Crystal record: AlVO4 (C2/m)

The starting structure is a calculated one from the Alexandria database (agm002172880).

How was it computed?
The geometry is from r2SCAN (our DFT code, 500 eV cutoff) under symmetry constraints. Single-point runs followed with G0W0@HSE06 (VASP).

Computing times, on virtual CPUs of a shared AMD EPYC server
Method | k-points | One run
r2SCAN (our DFT code) | 7×7×4 | 31 s on 1 CPU
r2SCAN+D3(BJ) (our DFT code) | 7×7×4 | 27 s on 1 CPU
MS1 (VASP) | 7×7×4 | not given
M05-2X (VASP) | 4×4×2 | not given
HSE06 (VASP) | 4×4×2 | not given
G0W0@HSE06 (VASP) | 3×3×2 | not given
evGW0@r2SCAN (VASP) | 3×3×2 | not given
One run is the wall time to compute the 12-atom cell from scratch, at fixed geometry with those k-points, plus any analysis of its bands, orbitals and charges, which differs between methods.

The G0W0@HSE06 gap is rough, as its basis and k-mesh aren't fully converged. For the thermal conductivity, force constants were fitted to randomly displaced supercells, with k-meshes of their own, for the phonons' Boltzmann equation with three-phonon, four-phonon and isotope scattering. The crystal is perfect, ordered and at its 0 K volume, and conduction and scattering by electrons are left out. With r2SCAN or PBEsol, half of about 90 measured crystals came within a fifth and nine in ten within a factor of 2, not counting the softest and most anharmonic, for which no value is given. Heat that tunnels between modes is added, by Wigner's formula. A learned potential lacks long-range dipole forces, and is typically 10 to 25% from DFT.

Where are the atoms?
{"space_group": "C2/m (No. 12)", "abc_angstrom": [11.665, 3.601, 6.371], "angles": [90, 107.88, 90], "sites": [["O", "4i", 0.0515, 0, 0.3465], ["O", "4i", 0.1405, 0, 0.0088], ["O", "4i", 0.2616, 0, 0.6476], ["O", "4i", 0.3667, 0, 0.3027], ["Al", "4i", 0.2053, 0, 0.3179], ["V", "4i", 0.1012, 0, 0.7386]]}

What does the calculation predict?
Band gap (eV): r2SCAN gives 2.72, G0W0@HSE06 gives 4.81
Formation energy (eV/atom): r2SCAN gives −2.849
Volume per atom (Å³): r2SCAN gives 10.61
Mean lattice thermal conductivity at 300 K (W/(m K)): r2SCAN gives 14.21

In r2SCAN the gap is nearly direct; the valence edge is mainly O p; the conduction edge is mainly V d. The self-consistent evGW0@r2SCAN in the program VASP gives a band gap of 4.85 eV. M05-2X typically makes a semiconductor's gap 2.1 eV too wide. The hybrid M05-2X in the program VASP disagrees on the band gap, giving 7.26 eV. The Bethe-Salpeter method G0W0+BSE in the program VASP has no result, as it failed a test of convergence.

What is known of its stability?
At 0 K, r2SCAN finds no imaginary vibration at the zone centre.